Relaxed structures: Ta3AlB8

One point defect at a time was put into Ta3AlB8: Al vacancy; Ta-on-Al antisite; O interstitial. The perfect cell has 48 atoms. Its lattice was held, and the atoms relaxed.

Ta3AlB8 (P6/mmm), relaxed in r2SCAN+D3(BJ)-ATM:
{"group": "P6/mmm", "cell": {"a": 3.041, "c": 13.38}, "sites": [["Al", "1b", 0, 0, 0.5], ["B", "4h", "1/3", "2/3", 0.1242], ["B", "4h", "1/3", "2/3", 0.3795], ["Ta", "1a", 0, 0, 0], ["Ta", "2e", 0, 0, 0.2454]]}

A neutral Al vacancy in Ta3AlB8 (P6/mmm), 48-atom cell, relaxed in r2SCAN:
{"group": "P6/mmm", "cell": {"a": 6.094, "c": 13.426}, "sites": [["Al", "3g", 0, 0.5, 0.5], ["B", "4h", "1/3", "2/3", 0.1246], ["B", "4h", "1/3", "2/3", 0.3757], ["B", "12o", 0.1665, 0.3329, 0.1247], ["B", "12o", 0.1665, 0.3329, 0.3795], ["Ta", "1a", 0, 0, 0], ["Ta", "2e", 0, 0, 0.2488], ["Ta", "3f", 0, 0.5, 0], ["Ta", "6i", 0, 0.5, 0.2462]]}

A neutral Al vacancy in Ta3AlB8 (P6/mmm), 48-atom cell, relaxed in PBEsol:
{"group": "P6/mmm", "cell": {"a": 6.09, "c": 13.352}, "sites": [["Al", "3g", 0, 0.5, 0.5], ["B", "4h", "1/3", "2/3", 0.1245], ["B", "4h", "1/3", "2/3", 0.3747], ["B", "12o", 0.1665, 0.3329, 0.1246], ["B", "12o", 0.1665, 0.333, 0.3786], ["Ta", "1a", 0, 0, 0], ["Ta", "2e", 0, 0, 0.2486], ["Ta", "3f", 0, 0.5, 0], ["Ta", "6i", 0, 0.5, 0.2461]]}

A neutral Al vacancy in Ta3AlB8 (P6/mmm), 48-atom cell, relaxed in r2SCAN+D3(BJ)-ATM:
{"group": "P6/mmm", "cell": {"a": 6.082, "c": 13.38}, "sites": [["Al", "3g", 0, 0.5, 0.5], ["B", "4h", "1/3", "2/3", 0.1248], ["B", "4h", "1/3", "2/3", 0.3761], ["B", "12o", 0.1664, 0.3329, 0.38], ["B", "12o", 0.1665, 0.3329, 0.1248], ["Ta", "1a", 0, 0, 0], ["Ta", "2e", 0, 0, 0.2491], ["Ta", "3f", 0, 0.5, 0], ["Ta", "6i", 0, 0.5, 0.2465]]}

A neutral Ta-on-Al antisite in Ta3AlB8 (P6/mmm), 48-atom cell, relaxed in r2SCAN:
{"group": "P6/mmm", "cell": {"a": 6.094, "c": 13.426}, "sites": [["Al", "3g", 0, 0.5, 0.5], ["B", "4h", "1/3", "2/3", 0.1246], ["B", "4h", "1/3", "2/3", 0.3808], ["B", "12o", 0.1664, 0.3329, 0.1247], ["B", "12o", 0.1682, 0.3363, 0.378], ["Ta", "1a", 0, 0, 0], ["Ta", "1b", 0, 0, 0.5], ["Ta", "2e", 0, 0, 0.2477], ["Ta", "3f", 0, 0.5, 0], ["Ta", "6i", 0, 0.5, 0.2469]]}

A neutral Ta-on-Al antisite in Ta3AlB8 (P6/mmm), 48-atom cell, relaxed in PBEsol:
{"group": "P6/mmm", "cell": {"a": 6.09, "c": 13.352}, "sites": [["Al", "3g", 0, 0.5, 0.5], ["B", "4h", "1/3", "2/3", 0.1245], ["B", "4h", "1/3", "2/3", 0.3799], ["B", "12o", 0.1665, 0.3329, 0.1247], ["B", "12o", 0.168, 0.336, 0.3773], ["Ta", "1a", 0, 0, 0], ["Ta", "1b", 0, 0, 0.5], ["Ta", "2e", 0, 0, 0.2475], ["Ta", "3f", 0, 0.5, 0], ["Ta", "6i", 0, 0.5, 0.2468]]}

A neutral Ta-on-Al antisite in Ta3AlB8 (P6/mmm), 48-atom cell, relaxed in r2SCAN+D3(BJ)-ATM:
{"group": "P6/mmm", "cell": {"a": 6.082, "c": 13.38}, "sites": [["Al", "3g", 0, 0.5, 0.5], ["B", "4h", "1/3", "2/3", 0.1246], ["B", "4h", "1/3", "2/3", 0.381], ["B", "12o", 0.1664, 0.3329, 0.1248], ["B", "12o", 0.1682, 0.3364, 0.3782], ["Ta", "1a", 0, 0, 0], ["Ta", "1b", 0, 0, 0.5], ["Ta", "2e", 0, 0, 0.248], ["Ta", "3f", 0, 0.5, 0], ["Ta", "6i", 0, 0.5, 0.2471]]}

A neutral O interstitial in Ta3AlB8 (P6/mmm), 48-atom cell, relaxed in r2SCAN:
{"group": "Cmm2", "cell": {"a": 6.094, "b": 10.556, "c": 13.426}, "sites": [["Al", "4d", 0.2272, 0, 0.4873], ["Al", "4e", 0, 0.2413, 0.5055], ["B", "4e", 0, 0.0829, 0.6234], ["B", "4e", 0, 0.0831, 0.8794], ["B", "4e", 0, 0.0835, 0.1236], ["B", "4e", 0, 0.0842, 0.3728], ["B", "4e", 0, 0.4046, 0.631], ["B", "4e", 0, 0.416, 0.3687], ["B", "4e", 0, 0.4164, 0.8789], ["B", "4e", 0, 0.4164, 0.1236], ["B", "8f", 0.2477, 0.3328, 0.3808], ["B", "8f", 0.2491, 0.331, 0.6324], ["B", "8f", 0.2494, 0.3339, 0.8807], ["B", "8f", 0.2499, 0.333, 0.1253], ["O", "2b", 0, 0.5, 0.5482], ["Ta", "4d", 0.2462, 0.5, 0.7572], ["Ta", "4d", 0.2496, 0.5, 0.0027], ["Ta", "4d", 0.2499, 0, 0.2411], ["Ta", "4e", 0, 0.2462, 0.7635], ["Ta", "4e", 0, 0.25, 0.0019], ["Ta", "4e", 0, 0.2513, 0.2456]]}

A neutral O interstitial in Ta3AlB8 (P6/mmm), 48-atom cell, relaxed in PBEsol:
{"group": "Cmm2", "cell": {"a": 6.09, "b": 10.549, "c": 13.352}, "sites": [["Al", "4d", 0.2259, 0.5, 0.5121], ["Al", "4e", 0, 0.2565, 0.495], ["B", "4e", 0, 0.0836, 0.8764], ["B", "4e", 0, 0.0836, 0.1209], ["B", "4e", 0, 0.084, 0.6317], ["B", "4e", 0, 0.0947, 0.3675], ["B", "4e", 0, 0.4159, 0.6282], ["B", "4e", 0, 0.4165, 0.8765], ["B", "4e", 0, 0.4168, 0.1204], ["B", "4e", 0, 0.417, 0.3756], ["B", "8f", 0.2481, 0.1672, 0.6206], ["B", "8f", 0.2494, 0.1662, 0.1193], ["B", "8f", 0.2497, 0.1688, 0.3667], ["B", "8f", 0.25, 0.167, 0.8749], ["O", "2a", 0, 0, 0.4513], ["Ta", "4d", 0.2468, 0, 0.2424], ["Ta", "4d", 0.2496, 0, 0.9975], ["Ta", "4d", 0.25, 0.5, 0.7586], ["Ta", "4e", 0, 0.2487, 0.7547], ["Ta", "4e", 0, 0.25, 0.998], ["Ta", "4e", 0, 0.2534, 0.237]]}

A neutral O interstitial in Ta3AlB8 (P6/mmm), 48-atom cell, relaxed in r2SCAN+D3(BJ)-ATM:
{"group": "Cmm2", "cell": {"a": 6.082, "b": 10.534, "c": 13.38}, "sites": [["Al", "4d", 0.2263, 0, 0.5121], ["Al", "4e", 0, 0.2418, 0.4948], ["B", "4e", 0, 0.0829, 0.3768], ["B", "4e", 0, 0.0831, 0.1207], ["B", "4e", 0, 0.0835, 0.8763], ["B", "4e", 0, 0.0842, 0.6268], ["B", "4e", 0, 0.4046, 0.3692], ["B", "4e", 0, 0.4159, 0.6309], ["B", "4e", 0, 0.4164, 0.1212], ["B", "4e", 0, 0.4164, 0.8763], ["B", "8f", 0.2477, 0.3328, 0.6189], ["B", "8f", 0.2491, 0.331, 0.3681], ["B", "8f", 0.2494, 0.3339, 0.1194], ["B", "8f", 0.2499, 0.333, 0.8746], ["O", "2b", 0, 0.5, 0.4521], ["Ta", "4d", 0.2463, 0.5, 0.243], ["Ta", "4d", 0.2496, 0.5, 0.9974], ["Ta", "4d", 0.2499, 0, 0.7585], ["Ta", "4e", 0, 0.2462, 0.2369], ["Ta", "4e", 0, 0.25, 0.9981], ["Ta", "4e", 0, 0.2513, 0.7542]]}
